Relaxed structures: Pd3Te2

In Pd3Te2, every Pd atom was replaced by Cu or Pt. Each began in the structure of Pd3Te2, and the atoms and the lattice relaxed within its symmetry.

Pd3Te2 (R32), relaxed in LDA (Quantum ESPRESSO):
{"group": "R32", "cell": {"a": 6.711, "c": 7.87}, "sites": [["Pd", "9d", 0, 0.2428, 0], ["Te", "6c", 0, 0, 0.2697]]}

Pd3Te2 (R32), relaxed in MS-B86bl (VASP):
{"group": "R32", "cell": {"a": 6.754, "c": 7.995}, "sites": [["Pd", "9d", 0, 0.2454, 0], ["Te", "6c", 0, 0, 0.2628]]}

Pd3Te2 (R32), relaxed in revTPSS (VASP):
{"group": "R32", "cell": {"a": 6.749, "c": 7.909}, "sites": [["Pd", "9d", 0, 0.2425, 0], ["Te", "6c", 0, 0, 0.2683]]}

Pd3Te2 (R32), relaxed in HSE06 (our DFT code):
{"group": "R32", "cell": {"a": 6.784, "c": 8.032}, "sites": [["Pd", "9d", 0, 0.246, 0], ["Te", "6c", 0, 0, 0.2581]]}

Pd3Te2 (R32), relaxed in HISS (our DFT code):
{"group": "R32", "cell": {"a": 6.773, "c": 8.033}, "sites": [["Pd", "9d", 0, 0.2464, 0], ["Te", "6c", 0, 0, 0.2557]]}

Cu3Te2 (R32), relaxed in PBEsol (our DFT code):
{"group": "R32", "cell": {"a": 6.402, "c": 8.044}, "sites": [["Cu", "9d", 0, 0.2267, 0], ["Te", "6c", 0, 0, 0.282]]}

Cu3Te2 (R32), relaxed in LDA (Quantum ESPRESSO):
{"group": "R32", "cell": {"a": 6.338, "c": 7.993}, "sites": [["Cu", "9d", 0, 0.2244, 0], ["Te", "6c", 0, 0, 0.2843]]}

Cu3Te2 (R32), relaxed in MS-B86bl (VASP):
{"group": "R32", "cell": {"a": 6.435, "c": 8.067}, "sites": [["Cu", "9d", 0, 0.228, 0], ["Te", "6c", 0, 0, 0.2807]]}

Cu3Te2 (R32), relaxed in revTPSS (VASP):
{"group": "R32", "cell": {"a": 6.432, "c": 7.939}, "sites": [["Cu", "9d", 0, 0.2266, 0], ["Te", "6c", 0, 0, 0.2836]]}

Pt3Te2 (R32), relaxed in LDA (Quantum ESPRESSO):
{"group": "R32", "cell": {"a": 6.707, "c": 7.91}, "sites": [["Pt", "9d", 0, 0.2416, 0], ["Te", "6c", 0, 0, 0.2762]]}

Pt3Te2 (R32), relaxed in MS-B86bl (VASP):
{"group": "R32", "cell": {"a": 6.716, "c": 7.986}, "sites": [["Pt", "9d", 0, 0.2445, 0], ["Te", "6c", 0, 0, 0.27]]}

Pt3Te2 (R32), relaxed in revTPSS (VASP):
{"group": "R32", "cell": {"a": 6.727, "c": 7.937}, "sites": [["Pt", "9d", 0, 0.2425, 0], ["Te", "6c", 0, 0, 0.2735]]}

Pt3Te2 (R32), relaxed in HSE06 (our DFT code):
{"group": "R32", "cell": {"a": 6.74, "c": 8.026}, "sites": [["Pt", "9d", 0, 0.2452, 0], ["Te", "6c", 0, 0, 0.266]]}

Pt3Te2 (R32), relaxed in HISS (our DFT code):
{"group": "R32", "cell": {"a": 6.713, "c": 8.013}, "sites": [["Pt", "9d", 0, 0.2453, 0], ["Te", "6c", 0, 0, 0.2648]]}

Cu3Te2 (R32), held on the lattice of Pd3Te2, relaxed in r2SCAN (our DFT code):
{"group": "R32", "cell": {"a": 6.801, "c": 8.049}, "sites": [["Cu", "9d", 0, 0.2387, 0], ["Te", "6c", 0, 0, 0.2681]]}

Cu3Te2 (R32), held on the lattice of Pd3Te2, relaxed in PBEsol (our DFT code):
{"group": "R32", "cell": {"a": 6.734, "c": 7.932}, "sites": [["Cu", "9d", 0, 0.2359, 0], ["Te", "6c", 0, 0, 0.2741]]}

Cu3Te2 (R32), held on the lattice of Pd3Te2, relaxed in LDA (Quantum ESPRESSO):
{"group": "R32", "cell": {"a": 6.711, "c": 7.87}, "sites": [["Cu", "9d", 0, 0.2361, 0], ["Te", "6c", 0, 0, 0.2749]]}

Cu3Te2 (R32), held on the lattice of Pd3Te2, relaxed in MS-B86bl (VASP):
{"group": "R32", "cell": {"a": 6.754, "c": 7.995}, "sites": [["Cu", "9d", 0, 0.2365, 0], ["Te", "6c", 0, 0, 0.2724]]}

Cu3Te2 (R32), held on the lattice of Pd3Te2, relaxed in revTPSS (VASP):
{"group": "R32", "cell": {"a": 6.749, "c": 7.908}, "sites": [["Cu", "9d", 0, 0.2329, 0], ["Te", "6c", 0, 0, 0.2765]]}

Cu3Te2 (R32), held on the lattice of Pd3Te2, relaxed in HSE06 (our DFT code):
{"group": "R32", "cell": {"a": 6.784, "c": 8.034}, "sites": [["Cu", "9d", 0, 0.2414, 0], ["Te", "6c", 0, 0, 0.2691]]}

Cu3Te2 (R32), held on the lattice of Pd3Te2, relaxed in HISS (our DFT code):
{"group": "R32", "cell": {"a": 6.773, "c": 8.035}, "sites": [["Cu", "9d", 0, 0.2431, 0], ["Te", "6c", 0, 0, 0.2673]]}
